Relaxed structures: BaCa3Pd

One point defect at a time was put into BaCa3Pd: Ca vacancy (5-fold site); Pd vacancy; Ca-on-Ba antisite. The perfect cell has 25 atoms. Its lattice was held, and the atoms relaxed.

BaCa3Pd (I4mm), relaxed in r2SCAN+D3(BJ)-ATM (our DFT code):
{"group": "I4mm", "cell": {"a": 5.772, "c": 11.687}, "sites": [["Ba", "2a", 0, 0, 0.9984], ["Ca", "2a", 0, 0, 0.5012], ["Ca", "4b", 0, 0.5, 0.2485], ["Pd", "2a", 0, 0, 0.2621]]}

BaCa3Pd (I4mm), relaxed in WC (SIESTA):
{"group": "I4mm", "cell": {"a": 5.677, "c": 11.318}, "sites": [["Ba", "2a", 0, 0, 0.9929], ["Ca", "2a", 0, 0, 0.5066], ["Ca", "4b", 0, 0.5, 0.2483], ["Pd", "2a", 0, 0, 0.2626]]}

A neutral Ca vacancy (5-fold site) in BaCa3Pd (I4mm), 25-atom cell, relaxed in r2SCAN (our DFT code):
{"group": "I4", "cell": {"a": 12.981, "c": 11.833}, "sites": [["Ba", "2a", 0, 0, 0.9901], ["Ba", "8c", 0.0886, 0.2579, 0.5002], ["Ca", "4b", 0, 0.5, 0.2532], ["Ca", "8c", 0.0914, 0.3104, 0.005], ["Ca", "8c", 0.1027, 0.7979, 0.7737], ["Ca", "8c", 0.1048, 0.7922, 0.2269], ["Pd", "2a", 0, 0, 0.7208], ["Pd", "8c", 0.099, 0.2987, 0.2421]]}

A neutral Ca vacancy (5-fold site) in BaCa3Pd (I4mm), 25-atom cell, relaxed in PBEsol (our DFT code):
{"group": "I4", "cell": {"a": 12.799, "c": 11.514}, "sites": [["Ba", "2a", 0, 0, 0.9914], ["Ba", "8c", 0.087, 0.256, 0.5028], ["Ca", "4b", 0, 0.5, 0.2518], ["Ca", "8c", 0.0925, 0.3104, 0.002], ["Ca", "8c", 0.1029, 0.7986, 0.7746], ["Ca", "8c", 0.1047, 0.7925, 0.2258], ["Pd", "2a", 0, 0, 0.7178], ["Pd", "8c", 0.0991, 0.2991, 0.2438]]}

A neutral Ca vacancy (5-fold site) in BaCa3Pd (I4mm), 25-atom cell, relaxed in r2SCAN+D3(BJ)-ATM (our DFT code):
{"group": "I4", "cell": {"a": 12.907, "c": 11.687}, "sites": [["Ba", "2a", 0, 0, 0.9911], ["Ba", "8c", 0.0878, 0.2549, 0.5026], ["Ca", "4b", 0, 0.5, 0.2526], ["Ca", "8c", 0.0914, 0.3119, 0.0028], ["Ca", "8c", 0.1028, 0.798, 0.7756], ["Ca", "8c", 0.1049, 0.7921, 0.2258], ["Pd", "2a", 0, 0, 0.7158], ["Pd", "8c", 0.0991, 0.2988, 0.2424]]}

A neutral Ca vacancy (5-fold site) in BaCa3Pd (I4mm), 25-atom cell, relaxed in WC (SIESTA):
{"group": "I4", "cell": {"a": 12.695, "c": 11.318}, "sites": [["Ba", "2a", 0, 0, 0.9919], ["Ba", "8c", 0.0869, 0.2527, 0.5083], ["Ca", "4b", 0, 0.5, 0.2504], ["Ca", "8c", 0.0928, 0.3141, 0.9988], ["Ca", "8c", 0.1033, 0.7992, 0.7792], ["Ca", "8c", 0.1033, 0.794, 0.2233], ["Pd", "2a", 0, 0, 0.7056], ["Pd", "8c", 0.1003, 0.2996, 0.2429]]}

A neutral Pd vacancy in BaCa3Pd (I4mm), 25-atom cell, relaxed in r2SCAN (our DFT code):
{"group": "I4", "cell": {"a": 12.981, "c": 11.833}, "sites": [["Ba", "2a", 0, 0, 0.0001], ["Ba", "8c", 0.1011, 0.3016, 0.4995], ["Ca", "2a", 0, 0, 0.5064], ["Ca", "4b", 0, 0.5, 0.2511], ["Ca", "8c", 0.0996, 0.8017, 0.253], ["Ca", "8c", 0.1004, 0.2991, 0.0001], ["Ca", "8c", 0.1021, 0.7957, 0.7495], ["Pd", "8c", 0.0989, 0.2995, 0.2377]]}

A neutral Pd vacancy in BaCa3Pd (I4mm), 25-atom cell, relaxed in PBEsol (our DFT code):
{"group": "I4", "cell": {"a": 12.799, "c": 11.514}, "sites": [["Ba", "2a", 0, 0, 0.0012], ["Ba", "8c", 0.1014, 0.3017, 0.5019], ["Ca", "2a", 0, 0, 0.5037], ["Ca", "4b", 0, 0.5, 0.2511], ["Ca", "8c", 0.099, 0.802, 0.2526], ["Ca", "8c", 0.1008, 0.2995, 0.997], ["Ca", "8c", 0.1012, 0.7975, 0.7494], ["Pd", "8c", 0.1002, 0.2999, 0.2393]]}

A neutral Pd vacancy in BaCa3Pd (I4mm), 25-atom cell, relaxed in r2SCAN+D3(BJ)-ATM (our DFT code):
{"group": "I4", "cell": {"a": 12.907, "c": 11.687}, "sites": [["Ba", "2a", 0, 0, 0.0011], ["Ba", "8c", 0.1015, 0.3019, 0.5017], ["Ca", "2a", 0, 0, 0.5053], ["Ca", "4b", 0, 0.5, 0.2513], ["Ca", "8c", 0.0992, 0.8019, 0.2534], ["Ca", "8c", 0.1006, 0.2996, 0.9975], ["Ca", "8c", 0.1015, 0.797, 0.7496], ["Pd", "8c", 0.0994, 0.2997, 0.2375]]}

A neutral Pd vacancy in BaCa3Pd (I4mm), 25-atom cell, relaxed in WC (SIESTA):
{"group": "I4", "cell": {"a": 12.695, "c": 11.318}, "sites": [["Ba", "2a", 0, 0, 0.0047], ["Ba", "8c", 0.102, 0.3037, 0.5064], ["Ca", "2a", 0, 0, 0.5038], ["Ca", "4b", 0, 0.5, 0.2519], ["Ca", "8c", 0.0984, 0.8025, 0.2548], ["Ca", "8c", 0.1003, 0.799, 0.7489], ["Ca", "8c", 0.1014, 0.2986, 0.9922], ["Pd", "8c", 0.1008, 0.3001, 0.2366]]}

A neutral Ca-on-Ba antisite in BaCa3Pd (I4mm), 25-atom cell, relaxed in r2SCAN (our DFT code):
{"group": "I4", "cell": {"a": 12.981, "c": 11.833}, "sites": [["Ba", "8c", 0.0949, 0.3007, 0.4995], ["Ca", "2a", 0, 0, 0.5064], ["Ca", "2a", 0, 0, 0.9872], ["Ca", "4b", 0, 0.5, 0.2519], ["Ca", "8c", 0.0976, 0.8052, 0.2446], ["Ca", "8c", 0.0988, 0.291, 0.0024], ["Ca", "8c", 0.1012, 0.802, 0.7558], ["Pd", "2a", 0, 0, 0.7443], ["Pd", "8c", 0.1008, 0.301, 0.239]]}

A neutral Ca-on-Ba antisite in BaCa3Pd (I4mm), 25-atom cell, relaxed in PBEsol (our DFT code):
{"group": "I4", "cell": {"a": 12.799, "c": 11.514}, "sites": [["Ba", "8c", 0.0958, 0.3, 0.5022], ["Ca", "2a", 0, 0, 0.5024], ["Ca", "2a", 0, 0, 0.9909], ["Ca", "4b", 0, 0.5, 0.2519], ["Ca", "8c", 0.0978, 0.8046, 0.2448], ["Ca", "8c", 0.0989, 0.2923, 0.9989], ["Ca", "8c", 0.1007, 0.8017, 0.7552], ["Pd", "2a", 0, 0, 0.7448], ["Pd", "8c", 0.1008, 0.3009, 0.2402]]}

A neutral Ca-on-Ba antisite in BaCa3Pd (I4mm), 25-atom cell, relaxed in r2SCAN+D3(BJ)-ATM (our DFT code):
{"group": "I4", "cell": {"a": 12.907, "c": 11.687}, "sites": [["Ba", "8c", 0.0951, 0.3005, 0.5021], ["Ca", "2a", 0, 0, 0.5032], ["Ca", "2a", 0, 0, 0.9893], ["Ca", "4b", 0, 0.5, 0.2525], ["Ca", "8c", 0.0974, 0.8052, 0.2445], ["Ca", "8c", 0.0991, 0.2915, 0.9997], ["Ca", "8c", 0.1011, 0.8019, 0.7562], ["Pd", "2a", 0, 0, 0.7437], ["Pd", "8c", 0.101, 0.3011, 0.2389]]}

A neutral Ca-on-Ba antisite in BaCa3Pd (I4mm), 25-atom cell, relaxed in WC (SIESTA):
{"group": "I4", "cell": {"a": 12.695, "c": 11.318}, "sites": [["Ba", "8c", 0.0955, 0.2993, 0.5076], ["Ca", "2a", 0, 0, 0.4973], ["Ca", "2a", 0, 0, 0.9929], ["Ca", "4b", 0, 0.5, 0.2537], ["Ca", "8c", 0.0976, 0.8046, 0.2447], ["Ca", "8c", 0.0991, 0.2928, 0.9944], ["Ca", "8c", 0.1006, 0.8016, 0.7564], ["Pd", "2a", 0, 0, 0.743], ["Pd", "8c", 0.1011, 0.3014, 0.2384]]}
